Relaxed structures: TiCrC

Films of TiCrC with (11-20) faces were cut to different thicknesses. Each has the bulk's composition, and bare surfaces. The in-plane lattice was held at the bulk's, and all atoms relaxed.

TiCrC (R3m), relaxed in r2SCAN:
{"group": "R3m", "cell": {"a": 2.974, "c": 13.25}, "sites": [["C", "3a", 0, 0, 0.5086], ["Cr", "3a", 0, 0, 0.2434], ["Ti", "3a", 0, 0, 0.748]]}

The (11-20) surface of TiCrC (R3m), 5.9 Å film, relaxed in r2SCAN:
12
Lattice="4.7373 -0.0042 0 -1.8635 4.8032 0 0 0 17.4277" pbc="T T F"
Ti 2.13 3.788 6.403
C 0.262 4.705 6.444
Cr 0.69 0.904 7.061
C 1.474 2.468 7.848
Ti 3.175 1.297 8.011
Cr -0.042 3.637 8.023
Cr 0.89 1.235 9.405
Ti 2.244 3.699 9.417
C 2.405 0.067 9.58
Cr -0.242 3.305 10.366
Ti 3.062 1.386 11.025
C 1.194 2.303 10.984

The (11-20) surface of TiCrC (R3m), 5.9 Å film, relaxed in PBEsol:
12
Lattice="4.711 -0.0005 0 -1.8494 4.767 0 0 0 17.4277" pbc="T T F"
Ti 2.138 3.742 6.426
C 0.283 4.682 6.461
Cr 0.674 0.908 7.04
C 1.455 2.445 7.867
Ti 3.156 1.287 8.018
Cr -0.046 3.619 8.026
Cr 0.879 1.236 9.402
Ti 2.231 3.67 9.41
C 2.38 0.062 9.561
Cr -0.25 3.291 10.388
Ti 3.062 1.358 11.002
C 1.207 2.299 10.967

The (11-20) surface of TiCrC (R3m), 7.4 Å film, relaxed in r2SCAN:
15
Lattice="4.7373 -0.0042 0 -1.8635 4.8032 0 0 0 18.9036" pbc="T T F"
Ti 2.066 3.795 6.394
C 0.18 4.641 6.435
Cr 0.656 0.871 7.109
Ti 3.174 1.265 7.935
C 1.471 2.47 7.872
Cr -0.06 3.641 8.024
C 2.41 0.022 9.452
Cr 0.934 1.285 9.452
Ti 2.303 3.722 9.452
Cr -0.06 3.641 10.88
Ti 3.174 1.265 10.969
C 1.471 2.47 11.032
Cr 0.656 0.871 11.795
Ti 2.066 3.795 12.509
C 0.18 4.641 12.469

The (11-20) surface of TiCrC (R3m), 7.4 Å film, relaxed in PBEsol:
15
Lattice="4.711 -0.0005 0 -1.8494 4.767 0 0 0 18.9036" pbc="T T F"
Ti 2.086 3.754 6.423
C 0.194 4.608 6.475
Cr 0.641 0.884 7.112
Ti 3.144 1.25 7.936
C 1.468 2.458 7.893
Cr -0.064 3.599 8.049
C 2.39 0.03 9.452
Cr 0.918 1.294 9.452
Ti 2.289 3.703 9.452
Cr -0.064 3.599 10.854
Ti 3.144 1.25 10.968
C 1.468 2.458 11.011
Cr 0.641 0.884 11.791
C 0.194 4.608 12.429
Ti 2.086 3.754 12.481

The (11-20) surface of TiCrC (R3m), 8.9 Å film, relaxed in r2SCAN:
18
Lattice="4.7373 -0.0042 0 -1.8635 4.8032 0 0 0 20.3796" pbc="T T F"
Ti 2.04 3.766 6.409
C 0.14 4.614 6.461
Cr 0.631 0.875 7.123
Ti 3.137 1.246 7.92
C 1.435 2.453 7.892
Cr -0.09 3.608 8.049
Ti 2.302 3.723 9.378
C 2.418 0.044 9.476
Cr 0.92 1.267 9.454
C 1.486 2.445 10.904
Cr -0.011 3.668 10.926
Ti 3.233 1.321 11.002
Cr 0.842 1.207 12.33
C 2.367 0.051 12.487
Ti 2.205 3.648 12.46
Cr -0.301 3.277 13.257
C 1.072 2.213 13.918
Ti 2.971 1.364 13.971

The (11-20) surface of TiCrC (R3m), 8.9 Å film, relaxed in PBEsol:
18
Lattice="4.711 -0.0005 0 -1.8494 4.767 0 0 0 20.3796" pbc="T T F"
Ti 2.048 3.716 6.441
C 0.155 4.582 6.493
Cr 0.622 0.878 7.124
Ti 3.116 1.235 7.924
C 1.428 2.433 7.924
Cr -0.094 3.579 8.081
Ti 2.291 3.7 9.383
C 2.406 0.057 9.476
Cr 0.906 1.27 9.47
C 1.482 2.44 10.904
Cr -0.019 3.654 10.909
Ti 3.215 1.317 10.996
Cr 0.831 1.195 12.298
C 2.353 0.049 12.456
Ti 2.191 3.618 12.456
Cr -0.303 3.261 13.256
Ti 2.973 1.333 13.938
C 1.079 2.198 13.887

The (11-20) surface of TiCrC (R3m), 10.3 Å film, relaxed in r2SCAN:
21
Lattice="4.7373 -0.0042 0 -1.8635 4.8032 0 0 0 21.8555" pbc="T T F"
Ti 2.004 3.739 6.414
C 0.102 4.585 6.469
Cr 0.602 0.849 7.132
Ti 3.106 1.225 7.922
C 1.4 2.431 7.893
Cr -0.125 3.59 8.071
Ti 2.295 3.715 9.367
C 2.399 0.03 9.482
Cr 0.902 1.276 9.472
Ti 3.267 1.333 10.928
C 1.519 2.491 10.928
Cr 0.022 3.688 10.928
C 2.399 0.03 12.373
Cr 0.902 1.276 12.383
Ti 2.295 3.715 12.489
Cr -0.125 3.59 13.785
Ti 3.106 1.225 13.933
C 1.4 2.431 13.963
Cr 0.602 0.849 14.723
Ti 2.004 3.739 15.442
C 0.102 4.585 15.386

The (11-20) surface of TiCrC (R3m), 10.3 Å film, relaxed in PBEsol:
21
Lattice="4.711 -0.0005 0 -1.8494 4.767 0 0 0 21.8555" pbc="T T F"
Ti 2.014 3.688 6.45
C 0.113 4.547 6.507
Cr 0.592 0.851 7.139
Ti 3.084 1.211 7.927
C 1.394 2.411 7.932
Cr -0.127 3.558 8.11
Ti 2.283 3.694 9.375
C 2.385 0.042 9.487
Cr 0.891 1.282 9.501
Ti 3.247 1.329 10.928
C 1.526 2.487 10.928
Cr 0.017 3.666 10.928
C 2.385 0.042 12.369
Cr 0.891 1.282 12.354
Ti 2.283 3.694 12.48
Cr -0.127 3.558 13.746
Ti 3.084 1.211 13.928
C 1.394 2.411 13.923
Cr 0.592 0.851 14.717
C 0.113 4.547 15.349
Ti 2.014 3.688 15.405
